Relaxed structures: Pb3Sn2Se4Te

One point defect at a time was put into Pb3Sn2Se4Te: Pb-on-Sn antisite (next to 6 Se); Pb vacancy (site 3 of 3). The perfect cell has 30 atoms. Its lattice was held, and the atoms relaxed.

Pb3Sn2Se4Te (Cm), relaxed in r2SCAN (VASP):
{"group": "Cm", "cell": {"a": 14.537, "b": 4.368, "c": 10.884, "beta": 119.93}, "sites": [["Pb", "2a", 0.1004, 0.5, 0.3822], ["Pb", "2a", 0.1914, 0, 0.7957], ["Pb", "2a", 0.4034, 0, 0.5787], ["Se", "2a", 0.0018, 0, 0.5005], ["Se", "2a", 0.0965, 0.5, 0.925], ["Se", "2a", 0.2035, 0, 0.3077], ["Se", "2a", 0.3917, 0, 0.1066], ["Sn", "2a", 0.007, 0, 0.0031], ["Sn", "2a", 0.3023, 0.5, 0.1876], ["Te", "2a", 0.302, 0.5, 0.7128]]}

Pb3Sn2Se4Te (Cm), relaxed in PBEsol (GPAW):
{"group": "Cm", "cell": {"a": 14.286, "b": 4.312, "c": 10.573, "beta": 119.53}, "sites": [["Pb", "2a", 0.1038, 0.5, 0.3876], ["Pb", "2a", 0.1904, 0, 0.805], ["Pb", "2a", 0.4087, 0, 0.5924], ["Se", "2a", 0.0914, 0.5, 0.9165], ["Se", "2a", 0.2046, 0, 0.2962], ["Se", "2a", 0.393, 0, 0.0993], ["Se", "2a", 0.4988, 0.5, 0.4879], ["Sn", "2a", 0.0046, 0, 0.0114], ["Sn", "2a", 0.3051, 0.5, 0.1964], ["Te", "2a", 0.2995, 0.5, 0.7073]]}

A neutral Pb-on-Sn antisite (next to 6 Se) in Pb3Sn2Se4Te (Cm), 30-atom cell, relaxed in r2SCAN (VASP):
30
Lattice="-7.2684 -6.5515 0.0556 -7.2684 6.5515 0.0556 5.3576 0 -9.4736" pbc="T T T"
Sn -1.835 -2.179 -9.399
Sn -1.8 2.184 -9.375
Sn -9.104 -0.005 -9.343
Se -4.04 -4.368 -8.409
Se -4.021 -0.093 -8.41
Se -4.021 4.461 -8.41
Sn 1.494 0.015 -7.671
Sn -5.774 -2.199 -7.615
Pb -5.818 2.184 -7.601
Se -0.6 -2.2 -6.52
Se -7.868 0.016 -6.464
Se -0.636 2.184 -6.529
Pb -2.5 -4.368 -5.783
Pb -2.513 -0.002 -5.805
Pb -2.513 4.37 -5.805
Se -4.573 -2.184 -4.671
Se -4.559 2.184 -4.678
Se -11.842 0 -4.615
Pb -6.432 -4.368 -3.92
Pb -6.417 -0.007 -3.908
Pb -6.417 4.374 -3.908
Te -1.338 -0.008 -2.705
Te -8.606 -2.176 -2.65
Te -8.608 2.184 -2.639
Pb -3.397 -2.194 -1.892
Pb -3.379 2.184 -1.888
Pb -10.665 0.01 -1.837
Se -5.489 -4.368 -0.744
Se -5.458 0.019 -0.67
Se -5.458 4.349 -0.67

A neutral Pb-on-Sn antisite (next to 6 Se) in Pb3Sn2Se4Te (Cm), 30-atom cell, relaxed in PBEsol (GPAW):
30
Lattice="-7.1431 -6.4675 0.0065 -7.1431 6.4675 0.0065 5.2033 0 -9.2041" pbc="T T T"
Sn -1.912 -2.168 -9.085
Sn -9.055 0.012 -9.078
Sn -1.918 2.156 -9.086
Se -3.979 -4.312 -8.287
Se -3.957 -0.05 -8.324
Se -3.957 4.362 -8.324
Sn -5.735 -2.158 -7.356
Sn 1.408 0.002 -7.362
Pb -5.751 2.156 -7.365
Se -0.595 -2.122 -6.484
Se -7.738 -0.034 -6.477
Se -0.571 2.156 -6.508
Pb -2.473 -4.312 -5.606
Pb -2.498 0.025 -5.609
Pb -2.498 4.287 -5.609
Se -4.5 -2.154 -4.731
Se 2.643 -0.001 -4.738
Se -4.496 2.156 -4.656
Pb -6.329 -4.312 -3.74
Pb -6.332 -0.009 -3.71
Pb -6.332 4.32 -3.71
Te -8.488 -2.162 -2.708
Te -1.345 0.006 -2.714
Te -8.488 2.156 -2.702
Pb -3.389 -2.147 -1.764
Pb -10.532 -0.009 -1.757
Pb -3.391 2.156 -1.736
Se -5.405 -4.312 -0.845
Se -5.411 0.002 -0.8
Se -5.411 4.31 -0.8

A neutral Pb vacancy (site 3 of 3) in Pb3Sn2Se4Te (Cm), 30-atom cell, relaxed in r2SCAN (VASP):
29
Lattice="-7.2684 -6.5515 0.0556 -7.2684 6.5515 0.0556 5.3576 0 -9.4736" pbc="T T T"
Sn -2.011 -2.025 -9.289
Sn -2.011 2.025 -9.289
Se -3.82 0 -8.489
Se -3.973 -4.349 -8.412
Se -3.973 4.349 -8.412
Sn -5.956 -2.288 -7.558
Sn 1.424 0 -7.627
Sn -5.956 2.288 -7.558
Se -0.391 -2.219 -6.679
Se -0.391 2.219 -6.679
Se -7.794 0 -6.49
Pb -2.575 -4.37 -5.769
Pb -2.575 4.37 -5.769
Se -4.56 -2.269 -4.674
Se -11.735 0 -4.742
Se -4.56 2.269 -4.674
Pb -6.36 0 -3.964
Pb -6.438 -4.365 -3.923
Pb -6.438 4.365 -3.923
Te -8.53 -2.197 -2.655
Te -1.406 0 -2.725
Te -8.53 2.197 -2.655
Pb -3.43 -2.212 -1.916
Pb -3.43 2.212 -1.916
Pb -10.666 0 -1.59
Se -5.443 -4.435 -0.662
Se -5.443 4.435 -0.662
Se -5.449 0 -0.649
Sn -0.045 0 -0.076

A neutral Pb vacancy (site 3 of 3) in Pb3Sn2Se4Te (Cm), 30-atom cell, relaxed in PBEsol (GPAW):
29
Lattice="-7.1431 -6.4675 0.0065 -7.1431 6.4675 0.0065 5.2033 0 -9.2041" pbc="T T T"
Sn -2.006 -2.067 -9.029
Sn -2.006 2.067 -9.029
Se -3.927 -4.307 -8.291
Se -3.861 0 -8.26
Se -3.927 4.307 -8.291
Sn -5.838 -2.199 -7.356
Sn 1.349 0 -7.383
Sn -5.838 2.199 -7.356
Se -0.454 -2.181 -6.515
Se -7.675 0 -6.454
Se -0.454 2.181 -6.515
Pb -2.532 -4.288 -5.619
Pb -2.532 4.288 -5.619
Se -4.513 -2.23 -4.667
Se -11.549 0 -4.708
Se -4.513 2.23 -4.667
Pb -6.362 -4.322 -3.782
Pb -6.302 0 -3.838
Pb -6.362 4.322 -3.782
Te -1.419 0 -2.75
Te -8.409 -2.157 -2.666
Te -8.409 2.157 -2.666
Pb -3.428 -2.169 -1.848
Pb -3.428 2.169 -1.848
Pb -10.513 0 -1.624
Se -5.369 -4.338 -0.738
Se -5.345 0 -0.734
Se -5.369 4.338 -0.738
Sn -0.115 0 -0.074
